Relaxed structures: HgZn4SeTe4

Hydrostatic pressure was applied to HgZn4SeTe4. The atoms and the lattice relaxed at each pressure.

HgZn4SeTe4 (Cm), relaxed in PBEsol (VASP):
{"group": "Cm", "cell": {"a": 22.33, "b": 4.289, "c": 6.052, "beta": 105.6}, "sites": [["Hg", "2a", 0.4986, 0.5, 0.4872], ["Se", "2a", 0.2003, 0.5, 0.9441], ["Te", "2a", 0.0034, 0.5, 0.7853], ["Te", "2a", 0.1093, 0, 0.3543], ["Te", "2a", 0.2971, 0, 0.5423], ["Te", "2a", 0.3904, 0.5, 0.1302], ["Zn", "2a", 0.1101, 0.5, 0.1052], ["Zn", "2a", 0.2026, 0, 0.7273], ["Zn", "2a", 0.2906, 0.5, 0.2838], ["Zn", "2a", 0.3976, 0, 0.8905]]}

HgZn4SeTe4 (Cm), relaxed in r2SCAN (VASP):
{"group": "Cm", "cell": {"a": 22.505, "b": 4.318, "c": 6.094, "beta": 105.57}, "sites": [["Hg", "2a", 0.4986, 0.5, 0.4861], ["Se", "2a", 0.2004, 0.5, 0.945], ["Te", "2a", 0.0032, 0.5, 0.7853], ["Te", "2a", 0.1095, 0, 0.354], ["Te", "2a", 0.2972, 0, 0.5428], ["Te", "2a", 0.3903, 0.5, 0.1302], ["Zn", "2a", 0.11, 0.5, 0.1039], ["Zn", "2a", 0.2026, 0, 0.727], ["Zn", "2a", 0.2907, 0.5, 0.2844], ["Zn", "2a", 0.3976, 0, 0.8913]]}

HgZn4SeTe4 (Cm), at 1.5 GPa, relaxed in HSE06 (VASP):
{"group": "Cm", "cell": {"a": 22.367, "b": 4.293, "c": 6.055, "beta": 105.56}, "sites": [["Hg", "2a", 0.4985, 0.5, 0.4864], ["Se", "2a", 0.2003, 0.5, 0.9446], ["Te", "2a", 0.0034, 0.5, 0.7831], ["Te", "2a", 0.109, 0, 0.3546], ["Te", "2a", 0.2971, 0, 0.5429], ["Te", "2a", 0.3908, 0.5, 0.1311], ["Zn", "2a", 0.1098, 0.5, 0.1048], ["Zn", "2a", 0.2024, 0, 0.7279], ["Zn", "2a", 0.2908, 0.5, 0.2843], ["Zn", "2a", 0.3979, 0, 0.8904]]}

HgZn4SeTe4 (Cm), at 1.5 GPa, relaxed in PBEsol (VASP):
{"group": "Cm", "cell": {"a": 22.133, "b": 4.247, "c": 5.995, "beta": 105.56}, "sites": [["Hg", "2a", 0.4984, 0.5, 0.4854], ["Se", "2a", 0.2003, 0.5, 0.9434], ["Te", "2a", 0.0037, 0.5, 0.7861], ["Te", "2a", 0.1095, 0, 0.355], ["Te", "2a", 0.2972, 0, 0.5424], ["Te", "2a", 0.39, 0.5, 0.1297], ["Zn", "2a", 0.1102, 0.5, 0.1054], ["Zn", "2a", 0.2028, 0, 0.7285], ["Zn", "2a", 0.2902, 0.5, 0.284], ["Zn", "2a", 0.3978, 0, 0.8901]]}

HgZn4SeTe4 (Cm), at 1.5 GPa, relaxed in r2SCAN (VASP):
{"group": "Cm", "cell": {"a": 22.303, "b": 4.275, "c": 6.034, "beta": 105.51}, "sites": [["Hg", "2a", 0.4981, 0.5, 0.4849], ["Se", "2a", 0.2004, 0.5, 0.9441], ["Te", "2a", 0.0037, 0.5, 0.787], ["Te", "2a", 0.1096, 0, 0.3552], ["Te", "2a", 0.2971, 0, 0.5424], ["Te", "2a", 0.3899, 0.5, 0.1293], ["Zn", "2a", 0.1104, 0.5, 0.1056], ["Zn", "2a", 0.2027, 0, 0.7279], ["Zn", "2a", 0.2904, 0.5, 0.2839], ["Zn", "2a", 0.3977, 0, 0.8897]]}

HgZn4SeTe4 (Cm), at 3 GPa, relaxed in HSE06 (VASP):
{"group": "Cm", "cell": {"a": 22.182, "b": 4.254, "c": 6.001, "beta": 105.52}, "sites": [["Hg", "2a", 0.4984, 0.5, 0.4848], ["Se", "2a", 0.2003, 0.5, 0.9439], ["Te", "2a", 0.0036, 0.5, 0.7839], ["Te", "2a", 0.1092, 0, 0.3552], ["Te", "2a", 0.2971, 0, 0.543], ["Te", "2a", 0.3904, 0.5, 0.1307], ["Zn", "2a", 0.1099, 0.5, 0.105], ["Zn", "2a", 0.2026, 0, 0.729], ["Zn", "2a", 0.2904, 0.5, 0.2845], ["Zn", "2a", 0.398, 0, 0.89]]}

HgZn4SeTe4 (Cm), at 3 GPa, relaxed in PBEsol (VASP):
{"group": "Cm", "cell": {"a": 21.962, "b": 4.211, "c": 5.943, "beta": 105.51}, "sites": [["Hg", "2a", 0.4981, 0.5, 0.4836], ["Se", "2a", 0.2002, 0.5, 0.9428], ["Te", "2a", 0.0039, 0.5, 0.7868], ["Te", "2a", 0.1098, 0, 0.3558], ["Te", "2a", 0.2972, 0, 0.5427], ["Te", "2a", 0.3895, 0.5, 0.1292], ["Zn", "2a", 0.1104, 0.5, 0.1058], ["Zn", "2a", 0.203, 0, 0.7295], ["Zn", "2a", 0.2899, 0.5, 0.2843], ["Zn", "2a", 0.398, 0, 0.8896]]}

HgZn4SeTe4 (Cm), at 3 GPa, relaxed in r2SCAN (VASP):
{"group": "Cm", "cell": {"a": 22.126, "b": 4.238, "c": 5.982, "beta": 105.45}, "sites": [["Hg", "2a", 0.498, 0.5, 0.4834], ["Se", "2a", 0.2004, 0.5, 0.9433], ["Te", "2a", 0.0039, 0.5, 0.7878], ["Te", "2a", 0.1098, 0, 0.3558], ["Te", "2a", 0.2972, 0, 0.5426], ["Te", "2a", 0.3896, 0.5, 0.1292], ["Zn", "2a", 0.1106, 0.5, 0.1058], ["Zn", "2a", 0.2028, 0, 0.7286], ["Zn", "2a", 0.2899, 0.5, 0.2841], ["Zn", "2a", 0.3978, 0, 0.8894]]}

HgZn4SeTe4 (Cm), at 4.5 GPa, relaxed in HSE06 (VASP):
{"group": "Cm", "cell": {"a": 22.019, "b": 4.221, "c": 5.952, "beta": 105.48}, "sites": [["Hg", "2a", 0.4981, 0.5, 0.4832], ["Se", "2a", 0.2002, 0.5, 0.9433], ["Te", "2a", 0.0039, 0.5, 0.7846], ["Te", "2a", 0.1095, 0, 0.3559], ["Te", "2a", 0.2972, 0, 0.5432], ["Te", "2a", 0.39, 0.5, 0.1301], ["Zn", "2a", 0.1101, 0.5, 0.1054], ["Zn", "2a", 0.2028, 0, 0.73], ["Zn", "2a", 0.2901, 0.5, 0.2847], ["Zn", "2a", 0.3981, 0, 0.8896]]}

HgZn4SeTe4 (Cm), at 4.5 GPa, relaxed in PBEsol (VASP):
{"group": "Cm", "cell": {"a": 21.808, "b": 4.179, "c": 5.896, "beta": 105.46}, "sites": [["Hg", "2a", 0.4978, 0.5, 0.4818], ["Se", "2a", 0.2002, 0.5, 0.9423], ["Te", "2a", 0.0042, 0.5, 0.7874], ["Te", "2a", 0.11, 0, 0.3567], ["Te", "2a", 0.2973, 0, 0.5429], ["Te", "2a", 0.3891, 0.5, 0.1285], ["Zn", "2a", 0.1104, 0.5, 0.1062], ["Zn", "2a", 0.2032, 0, 0.7307], ["Zn", "2a", 0.2896, 0.5, 0.2845], ["Zn", "2a", 0.3982, 0, 0.8891]]}

HgZn4SeTe4 (Cm), at 4.5 GPa, relaxed in r2SCAN (VASP):
{"group": "Cm", "cell": {"a": 21.968, "b": 4.205, "c": 5.936, "beta": 105.41}, "sites": [["Hg", "2a", 0.4977, 0.5, 0.4816], ["Se", "2a", 0.2003, 0.5, 0.9427], ["Te", "2a", 0.0042, 0.5, 0.7883], ["Te", "2a", 0.11, 0, 0.3567], ["Te", "2a", 0.2973, 0, 0.5428], ["Te", "2a", 0.3892, 0.5, 0.1286], ["Zn", "2a", 0.1107, 0.5, 0.1063], ["Zn", "2a", 0.2031, 0, 0.7297], ["Zn", "2a", 0.2896, 0.5, 0.2843], ["Zn", "2a", 0.398, 0, 0.889]]}

HgZn4SeTe4 (Cm), at 6 GPa, relaxed in HSE06 (VASP):
{"group": "Cm", "cell": {"a": 21.872, "b": 4.19, "c": 5.906, "beta": 105.43}, "sites": [["Hg", "2a", 0.4979, 0.5, 0.4816], ["Se", "2a", 0.2002, 0.5, 0.9428], ["Te", "2a", 0.0041, 0.5, 0.7852], ["Te", "2a", 0.1097, 0, 0.3567], ["Te", "2a", 0.2973, 0, 0.5434], ["Te", "2a", 0.3896, 0.5, 0.1296], ["Zn", "2a", 0.1102, 0.5, 0.1057], ["Zn", "2a", 0.203, 0, 0.731], ["Zn", "2a", 0.2898, 0.5, 0.2849], ["Zn", "2a", 0.3983, 0, 0.8892]]}

HgZn4SeTe4 (Cm), at 6 GPa, relaxed in PBEsol (VASP):
{"group": "Cm", "cell": {"a": 21.668, "b": 4.15, "c": 5.854, "beta": 105.42}, "sites": [["Hg", "2a", 0.4976, 0.5, 0.4801], ["Se", "2a", 0.2, 0.5, 0.9417], ["Te", "2a", 0.0044, 0.5, 0.7879], ["Te", "2a", 0.1103, 0, 0.3578], ["Te", "2a", 0.2975, 0, 0.5429], ["Te", "2a", 0.3887, 0.5, 0.1278], ["Zn", "2a", 0.1105, 0.5, 0.1069], ["Zn", "2a", 0.2035, 0, 0.732], ["Zn", "2a", 0.2892, 0.5, 0.2842], ["Zn", "2a", 0.3984, 0, 0.8887]]}

HgZn4SeTe4 (Cm), at 6 GPa, relaxed in r2SCAN (VASP):
{"group": "Cm", "cell": {"a": 21.824, "b": 4.175, "c": 5.894, "beta": 105.38}, "sites": [["Hg", "2a", 0.4976, 0.5, 0.4797], ["Se", "2a", 0.2001, 0.5, 0.9425], ["Te", "2a", 0.0043, 0.5, 0.7884], ["Te", "2a", 0.1103, 0, 0.3578], ["Te", "2a", 0.2975, 0, 0.5429], ["Te", "2a", 0.3888, 0.5, 0.1281], ["Zn", "2a", 0.1104, 0.5, 0.1065], ["Zn", "2a", 0.2035, 0, 0.7313], ["Zn", "2a", 0.2893, 0.5, 0.2841], ["Zn", "2a", 0.3982, 0, 0.8888]]}
